Computed properties of LuWN3 (C2/c)

LuWN3 was derived from YWN3 (C2/c) by replacing Y by Lu.

How was it computed?
We optimised the atoms and lattice with plane-wave HSE06 in VASP, keeping the symmetry. We then ran rSCAN (VASP) on the result. For comparison we relaxed it with r2SCAN (VASP) and the machine-learned potential SevenNet-l3i5.

Computing times, on virtual CPUs of a shared Intel Xeon server
Method | k-points | One run
HSE06 (VASP) | 2×2×2 | 34 min on 16 CPUs
r2SCAN (VASP) | 3×3×4 | 6.1 min on 8 CPUs
rSCAN (VASP) | 3×3×4 | 12 min on 4 CPUs
RS-DDH (VASP) | 2×2×2 | 21 min on 16 CPUs
SevenNet-l3i5 | n/a | 2.1 s on 1 CPU
One run is the wall time to compute the 20-atom cell from scratch, at fixed geometry with those k-points, plus any analysis of its bands, orbitals and charges, which differs between methods. One run of RS-DDH (VASP) leaves out the run for its permittivity. Semilocal runs correct the energies, forces and stresses of HSE06 (VASP) for a coarse k-mesh, and a single run's time leaves them out.

Spin-orbit coupling is left out of the properties listed below, though the crystal holds W. The HSE06 k-mesh is coarse, which can put its gap about 0.1 eV off.

What does the calculation predict?
Property | Method and value
Band gap (eV) | HSE06 gives 3.17, r2SCAN gives 2.41, rSCAN gives 2.41
Formation energy (eV/atom) | HSE06 gives −1.040, r2SCAN gives −1.211, SevenNet-l3i5 gives −1.074
Volume per atom (Å³) | HSE06 gives 15.03, r2SCAN gives 14.92, SevenNet-l3i5 gives 15.27
Bulk modulus (GPa) | SevenNet-l3i5 gives 110
Harmonic-mean electron mass (m_e) | r2SCAN gives 1.399
Harmonic-mean hole mass (m_e) | r2SCAN gives 0.90

In HSE06 the gap is indirect.

What is known of its stability?
At 0 K, SevenNet-l3i5 finds no imaginary vibration in a supercell of 40 atoms.

Where are the atoms?
Monoclinic, C2/c (No. 15), with a = 11.124 Å, b = 9.469 Å, c = 6.193 Å, β = 112.8°
N 8f (0.1104, 0.107, 0.156), 8f (0.3706, 0.256, 0.334), 8f (0.3551, 0.022, 0.589)
Lu 4e (0, 0.090, 3/4), 4e (0, 0.282, 1/4)
W 8f (0.2909, 0.089, 0.282)

Lu has 6 N at 2.25 to 2.44 Å; W has 4 N at 1.77 to 1.92 Å.